Hexagonal TiCuBi from first principles

The starting structure is that of CuTiSn (P6_3mc), with Sn replaced by Bi.

How was it computed?
Structure relaxed by PBE in the program Quantum ESPRESSO. Also run on that structure: r2SCAN (VASP). Relaxed separately: the machine-learned potential SevenNet-l3i5 and PBEsol (VASP).

Computing times, on virtual CPUs of a shared server
Method | k-points | One run
PBE (Quantum ESPRESSO) | 8×8×6 | 2.4 min on 8 CPUs
PBEsol (VASP) | 8×8×6 | not given
r2SCAN (VASP) | 8×8×6 | not given
SevenNet-l3i5 | n/a | under 1 s on 1 CPU
One run is the wall time to compute the 6-atom cell from scratch, at fixed geometry with those k-points, plus any analysis of its bands, orbitals and charges, which differs between methods.

A machine-learned potential finds that this structure, once disturbed, distorts and gains at least 41 meV per atom. The density of states is a broadened average over interpolated bands, and can be 20% or more from the value at the Fermi level itself. The spins were started parallel, and another order may lie lower.

Where are the atoms?
The crystal is hexagonal (P63/mmc). Its primitive cell in extended XYZ format, in Å:
6
Lattice="4.734 0 0 -2.367 4.0998 0 0 0 5.7815" pbc="T T T"
Ti 0 0 2.933
Ti 0 0 0.042
Cu 2.367 1.367 1.488
Cu 0 2.733 4.378
Bi 2.367 1.367 4.378
Bi 0 2.733 1.488

What does the calculation predict?
Property | PBE | SevenNet-l3i5 | r2SCAN | PBEsol
Formation energy (eV/atom) | 0.096 | 0.097 | n/a | 0.056
Spin moment per atom (μB) | 0.32 | n/a | 0.39 | 0.28
Volume per atom (Å³) | 18.70 | 18.50 | n/a | 17.82
Bulk modulus (GPa) | n/a | 101 | n/a | n/a
Density of states at E_F (states/eV per atom) | 0.87 | n/a | 0.57 | 0.96

It has no band gap in PBE, and the states at the Fermi level are mainly Ti d. All-electron LDA in the program FLEUR disagrees on the density of states at E_F, giving 1.24 states/eV per atom.

What is known of its stability?
At 0 K, SevenNet-l3i5 finds it unstable, with imaginary vibration at the zone centre (down to 53i cm⁻¹). In PBE it is unstable against its elements.